Orthorhombic Sr6Mg3Zn2Cu from first principles

Sr6Mg3Zn2Cu was derived from Sr2MgZn (P4/mmm) by replacing 33.3% of the Zn by Cu in an ordered pattern.

Method
Structure relaxed by r2SCAN in our DFT code. Relaxed separately: the hybrid HSE06 (our DFT code), PBEsol (our DFT code) and the machine-learned potential PET-MAD-S 1.6.

Computing times, on virtual CPUs of a shared AMD EPYC server
Method | k-points | One run
r2SCAN (our DFT code) | 5×4×5 | 77 s on 1 CPU
r2SCAN (VASP) | 5×4×5 | not given
PBEsol (our DFT code) | 5×4×5 | 55 s on 1 CPU
r2SCAN+D4 (VASP) | 5×4×5 | not given
HSE06 (our DFT code) | 5×4×5 | 46 s on 8 CPUs
PET-MAD-S 1.6 | n/a | under 1 s on 1 CPU
One run is the wall time to compute the 12-atom cell from scratch, at fixed geometry with those k-points, plus any analysis of its bands, orbitals and charges, which differs between methods.

HSE06 tends to make a metal's bands too wide and its moments too large, so a GGA is often nearer to measurement. The density of states is a broadened average over interpolated bands, and can be 20% or more from the value at the Fermi level itself.

Structure
The crystal is orthorhombic, Cmmm (No. 65), with a = 5.489 Å, b = 16.508 Å, c = 8.573 Å. Its sites are Mg 2b (0, 1/2, 0), 4i (0, 0.1668, 0); Cu 2c (0, 1/2, 1/2); Zn 4j (0, 0.1719, 1/2); Sr 4k (0, 0, 0.283), 8n (0, 0.3354, 0.280).

Properties
Formation energy (eV/atom): r2SCAN gives −0.052, HSE06 gives −0.047, PBEsol gives −0.054, PET-MAD-S 1.6 gives −0.062
Volume per atom (Å³): r2SCAN gives 32.37, HSE06 gives 33.33, PBEsol gives 30.86, PET-MAD-S 1.6 gives 32.43
Bulk modulus (GPa): HSE06 gives 22, PBEsol gives 25, PET-MAD-S 1.6 gives 24
Density of states within 0.4 eV of E_F (states/eV per atom): r2SCAN gives 0.78, HSE06 gives 0.72, PBEsol gives 0.79

It has no band gap in r2SCAN. It has none in HSE06 either. MS-PBEl in the program VASP has no result, as its relaxation didn't settle in 14 steps.

Stability
At 0 K, r2SCAN finds no imaginary vibration at the zone centre.